Relaxed structures: CaYS2

In CaYS2, every Y atom was replaced by Sc or Lu. Each began in the structure of CaYS2, and the atoms and the lattice relaxed within its symmetry.

CaYS2 (P63/mmc), relaxed in mBEEF (VASP):
{"group": "P6_3/mmc", "cell": {"a": 3.929, "c": 13.442}, "sites": [["Ca", "2c", "1/3", "2/3", 0.25], ["S", "4f", "1/3", "2/3", 0.6186], ["Y", "2a", 0, 0, 0]]}

CaScS2 (P63/mmc), relaxed in PBEsol (our DFT code):
{"group": "P6_3/mmc", "cell": {"a": 3.731, "c": 12.845}, "sites": [["Ca", "2c", "1/3", "2/3", 0.25], ["S", "4f", "1/3", "2/3", 0.6134], ["Sc", "2a", 0, 0, 0]]}

CaScS2 (P63/mmc), relaxed in mBEEF (VASP):
{"group": "P6_3/mmc", "cell": {"a": 3.814, "c": 13.073}, "sites": [["Ca", "2c", "1/3", "2/3", 0.25], ["S", "4f", "1/3", "2/3", 0.6126], ["Sc", "2a", 0, 0, 0]]}

CaLuS2 (P63/mmc), relaxed in PBEsol (our DFT code):
{"group": "P6_3/mmc", "cell": {"a": 3.802, "c": 13.017}, "sites": [["Ca", "2c", "1/3", "2/3", 0.25], ["Lu", "2a", 0, 0, 0], ["S", "4f", "1/3", "2/3", 0.6167]]}

CaLuS2 (P63/mmc), relaxed in mBEEF (VASP):
{"group": "P6_3/mmc", "cell": {"a": 3.853, "c": 13.24}, "sites": [["Ca", "2c", "1/3", "2/3", 0.25], ["Lu", "2a", 0, 0, 0], ["S", "4f", "1/3", "2/3", 0.6147]]}

CaScS2 (P63/mmc), held on the lattice of CaYS2, relaxed in r2SCAN (our DFT code):
{"group": "P6_3/mmc", "cell": {"a": 3.908, "c": 13.358}, "sites": [["Ca", "2c", "1/3", "2/3", 0.25], ["S", "4f", "1/3", "2/3", 0.6122], ["Sc", "2a", 0, 0, 0]]}

CaScS2 (P63/mmc), held on the lattice of CaYS2, relaxed in PBEsol (our DFT code):
{"group": "P6_3/mmc", "cell": {"a": 3.861, "c": 13.193}, "sites": [["Ca", "2c", "1/3", "2/3", 0.25], ["S", "4f", "1/3", "2/3", 0.612], ["Sc", "2a", 0, 0, 0]]}

CaScS2 (P63/mmc), held on the lattice of CaYS2, relaxed in mBEEF (VASP):
{"group": "P6_3/mmc", "cell": {"a": 3.929, "c": 13.443}, "sites": [["Ca", "2c", "1/3", "2/3", 0.25], ["S", "4f", "1/3", "2/3", 0.6118], ["Sc", "2a", 0, 0, 0]]}
